Relaxed structures: Hf5S5Se3Te2

Sheets with different numbers of layers were taken from layered Hf5S5Se3Te2, stacked as in the bulk. Each sheet stands free in vacuum, and its atoms and in-plane lattice relaxed.

A sheet of Hf5S5Se3Te2 (Cm), 1 layer, relaxed in HSE06+D3 (VASP):
15
Lattice="16.2005 -0.007 0 -0.4277 3.705 0 0 0 16.2683" pbc="T T F"
Te 10.755 1.242 6.398
Te 7.181 2.706 6.388
Se 4.152 0.479 6.791
Se 13.727 3.462 6.806
Se 0.832 1.973 6.858
Hf 9.385 2.961 8.248
Hf 6.342 0.732 8.288
Hf 12.844 1.483 8.36
Hf 2.964 2.219 8.417
Hf 0.016 0.002 8.46
S 8.527 0.984 9.559
S 11.476 3.202 9.645
S 5.153 2.472 9.682
S 2.146 0.248 9.813
S 14.909 1.721 9.801

A sheet of Hf5S5Se3Te2 (Cm), 1 layer, relaxed in rVV10 (our DFT code):
15
Lattice="16.4342 -0.0027 0 -0.4329 3.7498 0 0 0 16.2683" pbc="T T F"
Te 10.916 1.26 6.367
Te 7.291 2.742 6.354
Se 4.213 0.486 6.759
Se 0.845 1.997 6.828
Se 13.928 3.508 6.778
Hf 6.427 0.742 8.297
Hf 9.52 2.999 8.261
Hf 13.032 1.504 8.373
Hf 3.004 2.247 8.425
Hf 0.016 0.002 8.471
S 8.647 0.998 9.575
S 5.225 2.503 9.701
S 11.641 3.244 9.666
S 2.177 0.251 9.834
S 15.125 1.746 9.826

A sheet of Hf5S5Se3Te2 (Cm), 1 layer, relaxed in r2SCAN+D3(BJ) (our DFT code):
15
Lattice="16.2837 -0.0033 0 -0.4291 3.7167 0 0 0 16.2683" pbc="T T F"
Te 10.817 1.249 6.388
Te 7.217 2.716 6.38
Se 4.171 0.482 6.793
Se 13.805 3.477 6.805
Se 0.839 1.98 6.861
Hf 9.433 2.972 8.243
Hf 6.369 0.735 8.29
Hf 12.912 1.491 8.361
Hf 2.977 2.227 8.424
Hf 0.016 0.002 8.466
S 8.571 0.989 9.552
S 11.534 3.215 9.641
S 5.179 2.481 9.684
S 2.156 0.249 9.82
S 14.984 1.73 9.805

A sheet of Hf5S5Se3Te2 (Cm), 2 layers, relaxed in HSE06+D3 (VASP):
30
Lattice="16.1984 -0.0054 0 -0.4273 3.7014 0 0 0 22.4606" pbc="T T F"
Te 10.733 1.239 6.325
Te 7.206 2.707 6.348
Se 13.72 3.459 6.645
Se 4.214 0.486 6.676
Se 0.877 1.977 6.67
Hf 6.363 0.735 8.247
Hf 12.863 1.485 8.222
Hf 9.405 2.961 8.207
Hf 0.039 0.005 8.255
Hf 2.987 2.22 8.272
S 8.545 0.987 9.522
S 11.529 3.206 9.542
S 2.146 0.248 9.643
S 14.955 1.726 9.614
S 5.134 2.468 9.61
Te 0.909 1.98 12.783
Te 13.598 3.445 12.771
Se 4.312 0.498 13.081
Se 10.588 1.222 13.061
Se 7.233 2.71 13.076
Hf 12.732 1.47 14.644
Hf 0.008 0.001 14.652
Hf 6.411 0.74 14.678
Hf 3.041 2.226 14.671
Hf 9.355 2.955 14.657
S 2.134 0.246 15.992
S 8.529 0.985 16.044
S 14.899 1.72 15.952
S 11.496 3.202 16.003
S 5.142 2.469 16.051

A sheet of Hf5S5Se3Te2 (Cm), 2 layers, relaxed in rVV10 (our DFT code):
30
Lattice="16.4437 -0.0005 0 -0.4326 3.7476 0 0 0 22.4606" pbc="T T F"
Te 10.872 1.255 6.409
Te 7.318 2.744 6.458
Se 4.302 0.497 6.749
Se 0.909 2.004 6.694
Se 13.914 3.505 6.681
Hf 0.039 0.004 8.303
Hf 13.056 1.507 8.31
Hf 6.454 0.745 8.4
Hf 3.031 2.249 8.365
Hf 9.544 3.001 8.356
S 2.163 0.25 9.735
S 8.672 1.001 9.685
S 15.193 1.754 9.688
S 11.719 3.252 9.664
S 5.19 2.498 9.761
Te 0.907 2.003 12.709
Te 13.825 3.495 12.692
Se 4.357 0.503 12.935
Se 10.779 1.244 12.905
Se 7.349 2.747 12.887
Hf 6.511 0.752 14.532
Hf 9.494 2.995 14.52
Hf 0.01 0.001 14.636
Hf 12.918 1.491 14.59
Hf 3.096 2.256 14.594
S 2.191 0.253 15.943
S 8.655 0.999 15.914
S 15.109 1.744 15.93
S 5.25 2.505 15.938
S 11.638 3.242 15.932

A sheet of Hf5S5Se3Te2 (Cm), 2 layers, relaxed in r2SCAN+D3(BJ) (our DFT code):
30
Lattice="16.2814 -0.0016 0 -0.4286 3.7129 0 0 0 22.4606" pbc="T T F"
Te 10.777 1.244 6.409
Te 7.24 2.717 6.449
Se 0.892 1.984 6.727
Se 13.786 3.473 6.707
Se 4.246 0.49 6.761
Hf 0.038 0.004 8.307
Hf 12.928 1.492 8.294
Hf 3.001 2.228 8.35
Hf 9.449 2.972 8.307
Hf 6.39 0.738 8.356
S 8.588 0.991 9.624
S 11.595 3.22 9.622
S 2.148 0.248 9.711
S 15.037 1.736 9.67
S 5.147 2.475 9.711
Te 0.904 1.986 12.735
Te 13.68 3.46 12.721
Se 4.324 0.499 12.985
Se 10.663 1.231 12.963
Se 7.277 2.721 12.954
Hf 9.402 2.967 14.549
Hf 0.009 0.001 14.616
Hf 6.447 0.744 14.561
Hf 12.793 1.477 14.588
Hf 3.064 2.235 14.597
S 2.163 0.25 15.928
S 8.57 0.989 15.932
S 14.967 1.728 15.907
S 5.189 2.48 15.946
S 11.534 3.213 15.929
